Crystal record: Ba3HfTi2O9 (Pmm2)

The starting structure is that of BaTiO3 (P4mm), with 1/3 of the Ti replaced by Hf in one ordered arrangement.

Structure relaxed by PBE in the program VASP. Also run on that structure: r2SCAN (Quantum ESPRESSO). Relaxed separately: the machine-learned potential SevenNet-l3i5.

Computing times, on virtual CPUs of a shared server
Method | k-points | One run
PBE (VASP) | 8×3×7 | not given
r2SCAN (Quantum ESPRESSO) | 8×3×7 | 10 min on 16 CPUs
SevenNet-l3i5 | n/a | 1 s on 1 CPU
One run is the wall time to compute the 15-atom cell from scratch, at fixed geometry with those k-points, plus any analysis of its bands, orbitals and charges, which differs between methods.

data_Ba3HfTi2O9
_symmetry_space_group_name_H-M 'Pmm2'
_symmetry_Int_Tables_number 25
_cell_length_a 4.094
_cell_length_b 12.158
_cell_length_c 4.201
_cell_angle_alpha 90
_cell_angle_beta 90
_cell_angle_gamma 90
loop_
_atom_site_label
_atom_site_fract_x
_atom_site_fract_y
_atom_site_fract_z
O1 0 0.1745 0.0625
O2 0.5 0 0.0703
O3 0 0 0.5704
O4 0 0.5 0.0575
O5 0.5 0.3363 0.0656
O6 0 0.3366 0.5407
Ti1 0 0.3367 0.1081
Ba1 0.5 0.1735 0.5818
Ba2 0.5 0.5 0.5904
Hf1 0 0 0.0739

Hf has 6 O at 2.05 to 2.12 Å; Ti has 6 O at 1.82 to 2.38 Å.

At 0 K, SevenNet-l3i5 finds it unstable, with imaginary vibration at the zone centre (down to 235i cm⁻¹).

Property | PBE | SevenNet-l3i5 | r2SCAN
Band gap (eV) | 2.10 | n/a | 2.60
Formation energy (eV/atom) | −3.184 | −3.182 | n/a
Volume per atom (Å³) | 13.94 | 13.94 | n/a
Harmonic-mean electron mass (m_e) | 0.800 | n/a | n/a

In PBE the gap is indirect; the valence edge is mainly O p; the conduction edge is mainly Ti d.